Crystal record: Ta2Ru3Co3 (Pmmm)

The starting structure is that of TaCo3 (Pm-3m), with 1/2 of the Co replaced by Ru in one ordered arrangement.

Method
PBE: plane-wave DFT (VASP), gave the structure
PET-OMat-S: machine-learned potential, relaxed for itself
r2SCAN+rVV10: meta-GGA DFT (VASP), at the PBE geometry

Computing times, on virtual CPUs of a shared server
Method | k-points | Work | Runs | Total CPU time
PBE (VASP) | 11×11×5 | 4 cells of 8 atoms, relaxed | 12 | 1.9 h
r2SCAN+rVV10 (VASP) | 11×11×5 | 4 cells of 8 atoms, fixed geometry | 10 | 5.6 h
PET-OMat-S | n/a | 4 cells of 8 atoms, relaxed, some with phonons and elastic constants | 48 | 0.3 min
This crystal was computed as one of a series. A total includes any relaxation, mostly from another method's geometry, and further runs for band edges, spin states, other properties or references, whose cells and meshes can differ.

The density of states is a broadened average over interpolated bands, and can be 20% or more from the value at the Fermi level itself. The properties listed below are for a state with no moment on Co. The k-mesh alone can make changes of about 3% in the density of states, so its trend here is hardly resolved.

Structure
The crystal is orthorhombic (Pmmm). Its primitive cell in JSON:
{"lattice_angstrom": [[3.7957, 0.0, 0.0], [0.0, -3.7626, 0.0], [0.0, 0.0, -7.5415]], "species": ["Co", "Co", "Co", "Ru", "Ru", "Ru", "Ta", "Ta"], "fractional": [[0.0, 0.5, 0.757], [0.5, 0.5, 0.0], [0.0, 0.5, 0.243], [0.5, 0.0, 0.7561], [0.5, 0.0, 0.2439], [0.5, 0.5, 0.5], [0.0, 0.0, 0.0], [0.0, 0.0, 0.5]]}

Properties
Property | Method and value
Formation energy (eV/atom) | PBE gives −0.200, PET-OMat-S gives −0.197
Volume per atom (Å³) | PBE gives 13.46, PET-OMat-S gives 13.48
Bulk modulus (GPa) | PET-OMat-S gives 241
Density of states at E_F (states/eV per atom) | PBE gives 1.09, r2SCAN+rVV10 gives 0.97

It has no band gap in PBE, and the states at the Fermi level are mainly Co d and Ru d.

Stability
At 0 K, PET-OMat-S finds no imaginary vibration in a supercell of 32 atoms.